Tetragonal YAl2In3N6 from first principles

This crystal was derived from YSc2In3N6 (P4mm; itself made from ScN by substitution) by rearranging the Sc and Y atoms into a pattern of space group P4mm, then replacing Sc by Al.

We optimised the atoms and lattice with plane-wave PBEsol, keeping the symmetry. We then ran the hybrid HSEsol on the result. For comparison we relaxed it with the machine-learned potential PET-MAD-S 1.6.

Computing times, on virtual CPUs of a shared Intel Xeon (Granite Rapids) server
Method | k-points | One run
PBEsol | 10×10×3 | 85 s on 1 CPU
HSEsol | 6×6×2 | 2.9 min on 2 CPUs
PET-MAD-S 1.6 | n/a | under 1 s on 1 CPU
One run is the wall time to compute the 12-atom cell from scratch, at fixed geometry with those k-points, plus any analysis of its bands, orbitals and charges, which differs between methods.

A machine-learned potential finds that this structure, once disturbed, distorts and gains at least 247 meV per atom.

The crystal is tetragonal (P4mm). Its primitive cell in POSCAR format:
YAl2In3N6
1.0
3.248 0 0
0 3.248 0
0 0 13.2893
N Y Al In
6 1 2 3
Direct
0 0 0.1437
0.5 0.5 0.3232
0 0 0.5046
0.5 0.5 0.6927
0 0 0.848
0.5 0.5 0.9866
0.5 0.5 0.5077
0.5 0.5 0.8446
0 0 0.9906
0.5 0.5 0.1496
0 0 0.3229
0 0 0.6857

Y has 6 N at 2.30 to 2.46 Å; Al has 6 N at 1.89 to 2.30 Å; In has 6 N at 2.16 to 2.41 Å.

Property | PBEsol | HSEsol | PET-MAD-S 1.6
Band gap (eV) | 0.57 | 1.49 | n/a
Formation energy (eV/atom) | −0.519 | n/a | −0.641
Volume per atom (Å³) | 11.68 | n/a | 11.70
Highest TO phonon at Γ (cm⁻¹) | 813 | n/a | 841

In PBEsol the gap is direct; the valence edge is mainly N p; the conduction edge is mainly In s and N s.

At 0 K, PBEsol finds it unstable, with imaginary vibration at the zone centre (down to 279i cm⁻¹).